Relaxed structures from a DFT study of In on Al's site in Al2O3 (R-3c)

They can include metastable forms and reference structures, such as a clean host or a free molecule. Learned potentials proposed many of the starting structures, and made any amorphous part.

A periodic cell (Al31InO48), relaxed in DD-RSH-CAM:
80
Lattice="-4.7595 -8.2436 0 -9.5189 0 0 -4.7595 -2.7479 -8.6638" pbc="T T T"
Al -9.524 -8.191 -8.453
Al -11.854 -4.142 -8.453
Al -7.182 -4.149 -8.453
Al -14.28 -8.242 -8.418
O -13.399 -9.598 -7.571
O -8.488 -9.44 -7.632
O -11.166 -8.367 -7.574
O -15.894 -8.325 -7.57
O -13.545 -6.801 -7.571
O -8.783 -6.731 -7.59
O -10.96 -5.513 -7.59
O -6.207 -5.483 -7.574
O -13.453 -4.415 -7.631
O -8.816 -4.236 -7.59
O -11.187 -2.63 -7.574
O -6.619 -2.626 -7.632
In -4.761 -2.746 -6.881
Al -11.892 -6.874 -6.739
Al -7.139 -6.859 -6.739
Al -9.529 -2.75 -6.739
Al -9.52 -5.494 -6.259
Al -16.616 -9.579 -6.242
Al -11.954 -9.598 -6.242
Al -14.269 -5.55 -6.242
O -14.991 -9.728 -5.401
O -12.639 -8.118 -5.401
O -7.868 -8.12 -5.406
O -15.209 -6.884 -5.4
O -10.445 -6.867 -5.415
O -12.618 -5.615 -5.406
O -7.869 -5.611 -5.415
O -10.247 -4.009 -5.416
O -8.074 -2.752 -5.406
O -10.32 -9.693 -5.341
O -5.486 -4.09 -5.342
O -12.755 -2.703 -5.341
Al -14.279 -8.243 -4.556
Al -9.528 -8.233 -4.563
Al -11.887 -4.119 -4.563
Al -7.145 -4.133 -4.563
Al -11.901 -6.863 -4.088
Al -7.144 -6.871 -4.088
Al -9.515 -2.748 -4.088
Al -4.761 -2.746 -4.091
O -8.8 -6.977 -3.254
O -11.165 -5.374 -3.255
O -8.594 -4.129 -3.255
O -10.989 -8.228 -3.224
O -6.214 -8.243 -3.242
O -13.553 -6.981 -3.242
O -6.418 -5.398 -3.224
O -3.825 -4.112 -3.246
O -11.152 -2.854 -3.223
O -6.411 -2.873 -3.245
O -8.792 -1.255 -3.242
O -4.046 -1.251 -3.245
Al -9.52 -5.494 -2.408
Al -4.746 -5.49 -2.417
Al -7.143 -1.387 -2.417
Al -2.391 -1.363 -2.417
Al -14.28 -8.242 -1.921
Al -9.534 -8.24 -1.936
Al -11.891 -4.11 -1.936
Al -7.136 -4.133 -1.937
O -12.637 -8.357 -1.056
O -7.891 -8.36 -1.118
O -10.249 -6.751 -1.087
O -5.484 -6.765 -1.056
O -12.815 -5.473 -1.118
O -8.069 -5.498 -1.086
O -10.243 -4.237 -1.086
O -5.483 -4.235 -1.085
O -7.855 -2.653 -1.119
O -3.112 -2.63 -1.086
O -10.439 -1.364 -1.056
O -5.687 -1.378 -1.085
Al -7.174 -6.873 -0.254
Al -11.886 -6.837 -0.254
Al -9.499 -2.774 -0.254
Al -4.76 -2.747 -0.239

A periodic cell (Al31InO48, charge -1, net moment 1 μB), relaxed in DD-RSH-CAM:
80
Lattice="-4.7595 -8.2436 0 -9.5189 0 0 -4.7595 -2.7479 -8.6638" pbc="T T T"
Al -14.274 -8.246 -8.419
Al -9.519 -8.184 -8.441
Al -7.185 -4.157 -8.442
Al -11.841 -4.149 -8.44
O -13.432 -9.579 -7.561
O -8.398 -9.295 -7.6
O -11.165 -8.371 -7.572
O -15.848 -8.301 -7.56
O -13.537 -6.852 -7.561
O -8.769 -6.714 -7.588
O -10.94 -5.532 -7.59
O -6.198 -5.489 -7.573
O -13.363 -4.56 -7.597
O -8.831 -4.241 -7.587
O -11.177 -2.628 -7.575
O -6.781 -2.629 -7.6
In -4.751 -2.75 -7.078
Al -11.895 -6.882 -6.737
Al -7.121 -6.866 -6.736
Al -9.523 -2.739 -6.737
Al -9.514 -5.498 -6.261
Al -16.631 -9.589 -6.232
Al -11.933 -9.617 -6.23
Al -14.255 -5.532 -6.232
O -14.995 -9.727 -5.385
O -12.629 -8.13 -5.386
O -7.848 -8.107 -5.384
O -15.195 -6.88 -5.384
O -10.433 -6.874 -5.414
O -12.604 -5.636 -5.383
O -7.862 -5.606 -5.414
O -10.243 -4.014 -5.415
O -8.089 -2.754 -5.384
O -10.316 -9.688 -5.333
O -5.484 -4.101 -5.332
O -12.739 -2.706 -5.33
Al -9.519 -8.244 -4.567
Al -11.887 -4.119 -4.568
Al -7.131 -4.13 -4.566
Al -14.271 -8.246 -4.543
Al -4.754 -2.749 -4.171
Al -11.893 -6.869 -4.083
Al -7.136 -6.871 -4.083
Al -9.512 -2.749 -4.083
O -8.797 -6.976 -3.254
O -11.154 -5.377 -3.254
O -8.59 -4.136 -3.254
O -3.816 -4.112 -3.253
O -6.402 -2.876 -3.252
O -4.04 -1.256 -3.253
O -10.984 -8.228 -3.216
O -6.206 -8.242 -3.23
O -13.545 -6.986 -3.228
O -6.414 -5.403 -3.216
O -11.143 -2.859 -3.214
O -8.788 -1.259 -3.228
Al -9.514 -5.497 -2.405
Al -4.736 -5.485 -2.417
Al -7.133 -1.396 -2.416
Al -2.391 -1.365 -2.417
Al -14.273 -8.246 -1.885
Al -9.532 -8.246 -1.945
Al -11.884 -4.109 -1.943
Al -7.124 -4.139 -1.945
O -12.611 -8.357 -1.056
O -7.893 -8.363 -1.134
O -10.243 -6.753 -1.093
O -5.488 -6.752 -1.056
O -12.805 -5.47 -1.134
O -8.064 -5.501 -1.091
O -10.233 -4.239 -1.09
O -5.474 -4.232 -1.085
O -7.844 -2.663 -1.136
O -3.109 -2.634 -1.086
O -10.442 -1.385 -1.055
O -5.678 -1.385 -1.083
Al -7.19 -6.88 -0.242
Al -11.871 -6.818 -0.239
Al -9.477 -2.791 -0.238
Al -4.752 -2.75 -0.234

A periodic cell (Al31InO48, charge -2), relaxed in DD-RSH-CAM:
80
Lattice="-4.7595 -8.2436 0 -9.5189 0 0 -4.7595 -2.7479 -8.6638" pbc="T T T"
Al -14.279 -8.245 -8.439
Al -9.524 -8.183 -8.441
Al -7.19 -4.156 -8.442
Al -11.845 -4.146 -8.44
O -13.471 -9.556 -7.57
O -8.344 -9.183 -7.591
O -11.176 -8.368 -7.584
O -15.818 -8.281 -7.57
O -13.544 -6.891 -7.57
O -8.77 -6.696 -7.601
O -10.934 -5.543 -7.601
O -6.201 -5.494 -7.585
O -13.302 -4.664 -7.59
O -8.852 -4.245 -7.6
O -11.178 -2.621 -7.585
O -6.909 -2.635 -7.592
In -4.758 -2.747 -7.287
Al -11.916 -6.878 -6.753
Al -7.122 -6.879 -6.752
Al -9.518 -2.728 -6.752
Al -9.519 -5.496 -6.278
Al -16.66 -9.598 -6.234
Al -11.916 -9.631 -6.236
Al -14.258 -5.505 -6.237
O -15.007 -9.726 -5.389
O -12.63 -8.137 -5.389
O -7.849 -8.096 -5.378
O -15.196 -6.871 -5.388
O -10.436 -6.872 -5.426
O -12.604 -5.644 -5.377
O -7.869 -5.604 -5.425
O -10.251 -4.016 -5.426
O -8.103 -2.752 -5.378
O -10.335 -9.669 -5.314
O -5.497 -4.12 -5.313
O -12.723 -2.701 -5.309
Al -14.278 -8.244 -4.551
Al -9.525 -8.244 -4.576
Al -11.893 -4.116 -4.575
Al -7.135 -4.13 -4.575
Al -4.76 -2.749 -4.237
Al -11.901 -6.871 -4.094
Al -7.138 -6.871 -4.095
Al -9.519 -2.747 -4.095
O -8.803 -6.969 -3.265
O -11.155 -5.378 -3.265
O -8.6 -4.138 -3.265
O -3.821 -4.112 -3.263
O -6.409 -2.876 -3.262
O -4.046 -1.254 -3.263
O -10.987 -8.22 -3.221
O -6.21 -8.242 -3.238
O -13.551 -6.986 -3.237
O -6.428 -5.404 -3.221
O -11.142 -2.865 -3.219
O -8.795 -1.257 -3.238
Al -9.519 -5.495 -2.415
Al -4.743 -5.482 -2.429
Al -7.136 -1.395 -2.43
Al -2.399 -1.367 -2.43
Al -9.539 -8.248 -1.96
Al -11.89 -4.106 -1.958
Al -7.127 -4.138 -1.959
Al -14.278 -8.245 -1.866
O -7.903 -8.362 -1.159
O -12.808 -5.465 -1.159
O -7.848 -2.665 -1.161
O -12.587 -8.353 -1.091
O -10.248 -6.751 -1.108
O -5.51 -6.728 -1.092
O -8.07 -5.502 -1.107
O -10.237 -4.237 -1.106
O -5.479 -4.227 -1.094
O -3.118 -2.635 -1.094
O -10.46 -1.41 -1.091
O -5.68 -1.386 -1.093
Al -7.211 -6.885 -0.237
Al -11.873 -6.8 -0.236
Al -9.469 -2.802 -0.234
Al -4.759 -2.748 -0.241

A periodic cell (Al31InO48, charge +1, net moment 1 μB), relaxed in DD-RSH-CAM:
80
Lattice="-4.7595 -8.2436 0 -9.5189 0 0 -4.7595 -2.7479 -8.6638" pbc="T T T"
Al -9.529 -8.187 -8.452
Al -7.205 -4.155 -8.467
Al -14.273 -8.227 -8.426
Al -11.852 -4.139 -8.448
O -13.415 -9.589 -7.574
O -8.476 -9.448 -7.618
O -11.168 -8.377 -7.57
O -15.895 -8.288 -7.598
O -13.544 -6.78 -7.57
O -8.783 -6.73 -7.593
O -10.963 -5.514 -7.589
O -6.198 -5.454 -7.571
O -13.439 -4.376 -7.589
O -8.826 -4.239 -7.595
O -11.191 -2.616 -7.563
O -6.674 -2.627 -7.649
In -4.831 -2.721 -6.941
Al -11.886 -6.875 -6.742
Al -7.136 -6.819 -6.746
Al -9.523 -2.758 -6.743
Al -16.541 -9.481 -6.334
Al -9.521 -5.502 -6.266
Al -11.977 -9.588 -6.245
Al -14.254 -5.542 -6.235
O -14.989 -9.717 -5.415
O -10.302 -9.721 -5.354
O -12.642 -8.116 -5.399
O -7.855 -8.126 -5.422
O -15.205 -6.873 -5.406
O -10.443 -6.877 -5.415
O -12.606 -5.612 -5.394
O -7.866 -5.611 -5.422
O -10.239 -4.024 -5.409
O -8.075 -2.753 -5.408
O -5.453 -4.055 -5.338
O -12.631 -2.688 -5.28
Al -14.284 -8.236 -4.553
Al -9.516 -8.244 -4.579
Al -7.16 -4.141 -4.562
Al -11.815 -4.224 -4.492
Al -11.901 -6.903 -4.083
Al -7.143 -6.874 -4.091
Al -9.509 -2.743 -4.097
Al -4.838 -2.773 -4.03
O -8.801 -6.994 -3.263
O -8.607 -4.133 -3.255
O -11.173 -2.861 -3.26
O -4.034 -1.294 -3.289
O -10.982 -8.255 -3.231
O -6.218 -8.245 -3.246
O -13.555 -6.987 -3.238
O -11.167 -5.407 -3.231
O -6.423 -5.393 -3.233
O -3.825 -4.12 -3.248
O -6.446 -2.877 -3.231
O -8.801 -1.256 -3.242
Al -9.514 -5.504 -2.407
Al -4.759 -5.5 -2.415
Al -7.163 -1.384 -2.404
Al -2.393 -1.364 -2.422
Al -14.29 -8.243 -1.926
Al -9.543 -8.242 -1.942
Al -11.905 -4.115 -1.906
Al -7.151 -4.13 -1.928
O -12.644 -8.359 -1.057
O -7.902 -8.369 -1.139
O -10.25 -6.753 -1.09
O -12.828 -5.479 -1.112
O -8.078 -5.495 -1.089
O -10.247 -4.228 -1.092
O -5.492 -4.237 -1.089
O -7.865 -2.644 -1.101
O -3.12 -2.633 -1.09
O -10.447 -1.363 -1.057
O -5.692 -1.378 -1.089
O -5.491 -6.771 -1.048
Al -7.194 -6.874 -0.27
Al -11.891 -6.842 -0.289
Al -9.506 -2.765 -0.249
Al -4.772 -2.749 -0.241

A periodic cell (Al31InO48, charge +1, net moment 1 μB), relaxed in HSE06:
80
Lattice="-4.7595 -8.2436 0 -9.5189 0 0 -4.7595 -2.7479 -8.6638" pbc="T T T"
Al -14.305 -8.292 -8.478
Al -9.519 -8.192 -8.452
Al -11.843 -4.164 -8.457
Al -7.208 -4.14 -8.45
O -13.395 -9.592 -7.577
O -8.49 -9.45 -7.627
O -11.148 -8.371 -7.565
O -15.884 -8.325 -7.574
O -8.777 -6.728 -7.593
O -10.955 -5.52 -7.588
O -6.187 -5.493 -7.598
O -13.452 -4.533 -7.63
O -8.821 -4.229 -7.588
O -11.197 -2.644 -7.578
O -6.608 -2.635 -7.631
O -13.498 -6.908 -7.411
In -4.744 -2.775 -6.896
Al -11.78 -6.875 -6.68
Al -7.135 -6.86 -6.749
Al -9.536 -2.745 -6.737
Al -11.937 -9.613 -6.252
Al -9.491 -5.476 -6.255
Al -16.621 -9.578 -6.243
Al -14.272 -5.538 -6.18
O -14.993 -9.726 -5.409
O -12.65 -8.111 -5.422
O -7.867 -8.118 -5.412
O -15.204 -6.885 -5.404
O -10.42 -6.856 -5.4
O -12.603 -5.608 -5.385
O -7.855 -5.6 -5.421
O -10.243 -4.007 -5.413
O -12.754 -2.708 -5.352
O -8.069 -2.747 -5.411
O -10.319 -9.695 -5.345
O -5.484 -4.086 -5.338
Al -14.296 -8.247 -4.556
Al -9.517 -8.239 -4.566
Al -11.88 -4.109 -4.556
Al -7.149 -4.122 -4.557
Al -7.151 -6.864 -4.093
Al -11.902 -6.84 -4.053
Al -9.515 -2.744 -4.095
Al -4.764 -2.741 -4.09
O -6.222 -8.231 -3.25
O -8.8 -6.974 -3.257
O -8.601 -4.124 -3.256
O -11.003 -8.222 -3.228
O -13.555 -6.973 -3.242
O -11.159 -5.363 -3.238
O -6.422 -5.396 -3.226
O -3.828 -4.104 -3.242
O -6.415 -2.865 -3.243
O -11.148 -2.847 -3.219
O -8.795 -1.25 -3.249
O -4.05 -1.25 -3.249
Al -9.51 -5.494 -2.436
Al -4.756 -5.476 -2.415
Al -7.15 -1.382 -2.424
Al -2.399 -1.351 -2.43
Al -14.284 -8.211 -1.942
Al -9.54 -8.243 -1.94
Al -11.901 -4.109 -1.932
Al -7.138 -4.131 -1.939
O -7.903 -8.353 -1.114
O -10.263 -6.757 -1.095
O -5.489 -6.755 -1.061
O -12.815 -5.477 -1.115
O -8.075 -5.488 -1.075
O -10.233 -4.226 -1.064
O -5.492 -4.231 -1.084
O -7.885 -2.673 -1.103
O -3.109 -2.627 -1.085
O -5.695 -1.386 -1.092
O -10.464 -1.317 -1.083
O -12.659 -8.374 -1.046
Al -9.58 -2.689 -0.36
Al -11.903 -6.855 -0.258
Al -7.167 -6.87 -0.262
Al -4.758 -2.753 -0.248
